Computed properties of RbScSSe (R3m)

RbScSSe was modelled from KLaSSe (R3m) by replacing La by Sc, then replacing K by Rb.

The geometry is from HSE06 (VASP, 450 eV cutoff) under symmetry constraints. Single-point runs followed with RPA@r2SCAN (VASP). Values from r2SCAN (VASP) and the machine-learned potential SevenNet-l3i5 follow a separate relaxation.

Computing times, on virtual CPUs of a shared Intel Xeon server
Method | k-points | One run
HSE06 (VASP) | 3×3×3 | not given
r2SCAN (VASP) | 8×8×8 | not given
SCAN+rVV10 (VASP) | 8×8×8 | not given
MS2 (GPAW) | 8×8×8 | 2.8 min on 8 CPUs
DD-PBE0 (VASP) | 5×5×5 | not given
RPA@r2SCAN (VASP) | n/a | not given
SevenNet-l3i5 | n/a | under 1 s on 1 CPU
One run is the wall time to compute the 4-atom cell from scratch, at fixed geometry with those k-points, plus any analysis of its bands, orbitals and charges, which differs between methods. One run of DD-PBE0 (VASP) leaves out the run for its permittivity. Semilocal runs correct the energies, forces and stresses of HSE06 (VASP) for a coarse k-mesh, and a single run's time leaves them out. The RPA's time for a cell covers about twenty starts of its program, on the primitive cell and several k-meshes, which count as one run.

The formation energy's elemental references include the S8 molecule. The RPA's numerical error is about 5 meV per atom in a crystal with a clear gap and 15 in one without, or at times three times that, so it doesn't resolve smaller differences. The HSE06 k-mesh is coarse, which can put its gap about 0.1 eV off.

Property | HSE06 | r2SCAN | RPA@r2SCAN | SevenNet-l3i5
Band gap (eV) | 2.49 | 1.86 | n/a | n/a
Formation energy (eV/atom) | −1.847 | −1.926 | −1.953 | −1.657
Volume per atom (Å³) | 25.92 | 25.99 | n/a | 26.08
Bulk modulus (GPa) | 47 | 48 | n/a | 43
Harmonic-mean electron mass (m_e) | n/a | 0.684 | n/a | n/a
Harmonic-mean hole mass (m_e) | n/a | 0.48 | n/a | n/a

In HSE06 the gap is indirect; the valence edge is mainly Se p and S p.

At 0 K, PBEsol in the program VASP finds no imaginary vibration at the zone centre.

The crystal is trigonal (R3m). Its primitive cell in JSON:
{"lattice_angstrom": [[-3.9334, 0.0, 0.0], [1.9667, -3.4064, 0.0], [1.9667, 1.1355, 7.7365]], "species": ["S", "Rb", "Se", "Sc"], "fractional": [[0.4589, 0.2295, 0.6884], [0.9983, 0.9991, 0.9974], [0.5462, 0.7731, 0.3193], [0.0096, 0.5048, 0.5144]]}

Rb has 3 S at 3.30 and 3 Se at 3.37 Å; Sc has 3 S at 2.64 and 3 Se at 2.73 Å.